Relaxed structures: AlB3As4

In AlB3As4, one As atom in 16 (site 4 of 4) was replaced by Si or Te. All runs used one cell of 32 atoms, in which the atoms and the lattice relaxed.

AlB3As4 (R3m), relaxed in PBEsol (our DFT code):
{"group": "R3m", "cell": {"a": 3.5, "c": 35.351}, "sites": [["Al", "3a", 0, 0, 0.6887], ["As", "3a", 0, 0, 0.2465], ["As", "3a", 0, 0, 0.5026], ["As", "3a", 0, 0, 0.7585], ["As", "3a", 0, 0, 0.99], ["B", "3a", 0, 0, 0.188], ["B", "3a", 0, 0, 0.4441], ["B", "3a", 0, 0, 0.9317]]}

AlB3As4 (R3m), relaxed in r2SCAN+D4 (our DFT code):
{"group": "R3m", "cell": {"a": 3.511, "c": 35.216}, "sites": [["Al", "3a", 0, 0, 0.3117], ["As", "3a", 0, 0, 0.0093], ["As", "3a", 0, 0, 0.242], ["As", "3a", 0, 0, 0.4975], ["As", "3a", 0, 0, 0.7533], ["B", "3a", 0, 0, 0.068], ["B", "3a", 0, 0, 0.5562], ["B", "3a", 0, 0, 0.812]]}

AlB3As4 (R3m), relaxed in LDA (CP2K):
{"group": "R3m", "cell": {"a": 3.48, "c": 34.982}, "sites": [["Al", "3a", 0, 0, 0.6885], ["As", "3a", 0, 0, 0.2466], ["As", "3a", 0, 0, 0.5025], ["As", "3a", 0, 0, 0.7583], ["As", "3a", 0, 0, 0.9905], ["B", "3a", 0, 0, 0.1879], ["B", "3a", 0, 0, 0.4439], ["B", "3a", 0, 0, 0.9318]]}

Si substituting for As (site 4 of 4) in AlB3As4 (R3m), 1 in 16, relaxed in r2SCAN (our DFT code):
{"group": "R3m", "cell": {"a": 6.984, "c": 35.563}, "sites": [["Al", "3a", 0, 0, 0.1917], ["Al", "9b", 0.1679, 0.3358, 0.5231], ["As", "3a", 0, 0, 0.0022], ["As", "3a", 0, 0, 0.4901], ["As", "3a", 0, 0, 0.746], ["As", "9b", 0.0021, 0.501, 0.2589], ["As", "9b", 0.1667, 0.3334, 0.0793], ["As", "9b", 0.1671, 0.3342, 0.3353], ["As", "9b", 0.1685, 0.3371, 0.8229], ["B", "3a", 0, 0, 0.4318], ["B", "3a", 0, 0, 0.688], ["B", "3a", 0, 0, 0.9436], ["B", "9b", 0.0004, 0.5002, 0.4316], ["B", "9b", 0.0064, 0.5032, 0.9435], ["B", "9b", 0.1671, 0.3341, 0.021], ["Si", "3a", 0, 0, 0.2601]]}

Si substituting for As (site 4 of 4) in AlB3As4 (R3m), 1 in 16, relaxed in PBEsol (our DFT code):
{"group": "R3m", "cell": {"a": 6.943, "c": 35.555}, "sites": [["Al", "3a", 0, 0, 0.1923], ["Al", "9b", 0.1683, 0.3367, 0.5234], ["As", "3a", 0, 0, 0.0023], ["As", "3a", 0, 0, 0.4897], ["As", "3a", 0, 0, 0.7459], ["As", "9b", 0.0021, 0.5011, 0.2593], ["As", "9b", 0.1668, 0.3335, 0.0791], ["As", "9b", 0.1672, 0.3344, 0.3353], ["As", "9b", 0.1692, 0.3383, 0.8223], ["B", "3a", 0, 0, 0.4315], ["B", "3a", 0, 0, 0.688], ["B", "3a", 0, 0, 0.9439], ["B", "9b", 0.0003, 0.5002, 0.4312], ["B", "9b", 0.0054, 0.5027, 0.9437], ["B", "9b", 0.1671, 0.3342, 0.0209], ["Si", "3a", 0, 0, 0.2608]]}

Si substituting for As (site 4 of 4) in AlB3As4 (R3m), 1 in 16, relaxed in r2SCAN+D4 (our DFT code):
{"group": "R3m", "cell": {"a": 6.957, "c": 35.454}, "sites": [["Al", "3a", 0, 0, 0.8082], ["Al", "9b", 0.0025, 0.5013, 0.8102], ["As", "3a", 0, 0, 0.254], ["As", "3a", 0, 0, 0.5099], ["As", "3a", 0, 0, 0.9978], ["As", "9b", 0.0001, 0.5001, 0.2541], ["As", "9b", 0.0009, 0.5005, 0.998], ["As", "9b", 0.0038, 0.5019, 0.5105], ["As", "9b", 0.1677, 0.3354, 0.0744], ["B", "3a", 0, 0, 0.0564], ["B", "3a", 0, 0, 0.312], ["B", "3a", 0, 0, 0.5683], ["B", "9b", 0.0008, 0.5004, 0.3124], ["B", "9b", 0.1669, 0.3337, 0.9018], ["B", "9b", 0.1698, 0.3395, 0.3898], ["Si", "3a", 0, 0, 0.7399]]}

Si substituting for As (site 4 of 4) in AlB3As4 (R3m), 1 in 16, relaxed in LDA (CP2K):
{"group": "R3m", "cell": {"a": 6.895, "c": 35.224}, "sites": [["Al", "3a", 0, 0, 0.8077], ["Al", "9b", 0.0032, 0.5016, 0.8101], ["As", "3a", 0, 0, 0.2541], ["As", "3a", 0, 0, 0.5101], ["As", "3a", 0, 0, 0.9978], ["As", "9b", 0.0002, 0.5001, 0.2542], ["As", "9b", 0.001, 0.5005, 0.998], ["As", "9b", 0.005, 0.5025, 0.5107], ["As", "9b", 0.1678, 0.3355, 0.0742], ["B", "3a", 0, 0, 0.0563], ["B", "3a", 0, 0, 0.312], ["B", "3a", 0, 0, 0.5684], ["B", "9b", 0.0008, 0.5004, 0.3124], ["B", "9b", 0.1668, 0.3336, 0.902], ["B", "9b", 0.1696, 0.3391, 0.3898], ["Si", "3a", 0, 0, 0.7394]]}

Te substituting for As (site 4 of 4) in AlB3As4 (R3m), 1 in 16, relaxed in r2SCAN (our DFT code):
{"group": "R3m", "cell": {"a": 7.092, "c": 35.588}, "sites": [["Al", "3a", 0, 0, 0.1822], ["Al", "9b", 0.0036, 0.5018, 0.1883], ["As", "3a", 0, 0, 0.0028], ["As", "3a", 0, 0, 0.4902], ["As", "3a", 0, 0, 0.7465], ["As", "9b", 0.0007, 0.5004, 0.2582], ["As", "9b", 0.0083, 0.5041, 0.4901], ["As", "9b", 0.1667, 0.3334, 0.08], ["As", "9b", 0.1676, 0.3352, 0.3369], ["B", "3a", 0, 0, 0.4317], ["B", "3a", 0, 0, 0.6887], ["B", "3a", 0, 0, 0.9446], ["B", "9b", 0.0005, 0.5003, 0.6883], ["B", "9b", 0.0018, 0.5009, 0.4316], ["B", "9b", 0.1775, 0.355, 0.2789], ["Te", "3a", 0, 0, 0.2565]]}

Te substituting for As (site 4 of 4) in AlB3As4 (R3m), 1 in 16, relaxed in PBEsol (our DFT code):
{"group": "R3m", "cell": {"a": 7.047, "c": 35.586}, "sites": [["Al", "3a", 0, 0, 0.818], ["Al", "9b", 0.169, 0.338, 0.1446], ["As", "3a", 0, 0, 0.2537], ["As", "3a", 0, 0, 0.5105], ["As", "3a", 0, 0, 0.997], ["As", "9b", 0.0013, 0.5007, 0.9963], ["As", "9b", 0.1667, 0.3335, 0.5867], ["As", "9b", 0.1668, 0.3336, 0.0747], ["As", "9b", 0.1718, 0.3435, 0.8438], ["B", "3a", 0, 0, 0.0552], ["B", "3a", 0, 0, 0.3114], ["B", "3a", 0, 0, 0.5687], ["B", "9b", 0.0202, 0.5101, 0.0542], ["B", "9b", 0.1669, 0.3339, 0.645], ["B", "9b", 0.1676, 0.3351, 0.902], ["Te", "3a", 0, 0, 0.7436]]}

Te substituting for As (site 4 of 4) in AlB3As4 (R3m), 1 in 16, relaxed in r2SCAN+D4 (our DFT code):
{"group": "R3m", "cell": {"a": 7.066, "c": 35.467}, "sites": [["Al", "3a", 0, 0, 0.8177], ["Al", "9b", 0.1685, 0.3369, 0.1449], ["As", "3a", 0, 0, 0.2535], ["As", "3a", 0, 0, 0.5098], ["As", "3a", 0, 0, 0.9972], ["As", "9b", 0, 0.5, 0.2533], ["As", "9b", 0.0019, 0.5009, 0.9964], ["As", "9b", 0.167, 0.334, 0.0751], ["As", "9b", 0.1708, 0.3417, 0.8433], ["B", "3a", 0, 0, 0.0555], ["B", "3a", 0, 0, 0.3113], ["B", "3a", 0, 0, 0.5684], ["B", "9b", 0.0216, 0.5108, 0.0544], ["B", "9b", 0.1669, 0.3338, 0.6451], ["B", "9b", 0.1675, 0.3351, 0.9018], ["Te", "3a", 0, 0, 0.7435]]}

Te substituting for As (site 4 of 4) in AlB3As4 (R3m), 1 in 16, relaxed in LDA (CP2K):
{"group": "R3m", "cell": {"a": 7.007, "c": 35.225}, "sites": [["Al", "3a", 0, 0, 0.818], ["Al", "9b", 0.169, 0.3381, 0.1448], ["As", "3a", 0, 0, 0.2535], ["As", "3a", 0, 0, 0.5102], ["As", "3a", 0, 0, 0.9971], ["As", "9b", 0.0016, 0.5008, 0.9963], ["As", "9b", 0.1667, 0.3335, 0.5867], ["As", "9b", 0.1669, 0.3338, 0.0748], ["As", "9b", 0.1715, 0.3431, 0.8434], ["B", "3a", 0, 0, 0.0555], ["B", "3a", 0, 0, 0.3114], ["B", "3a", 0, 0, 0.5686], ["B", "9b", 0.0212, 0.5106, 0.0543], ["B", "9b", 0.1669, 0.3339, 0.6451], ["B", "9b", 0.1675, 0.3351, 0.9019], ["Te", "3a", 0, 0, 0.7436]]}
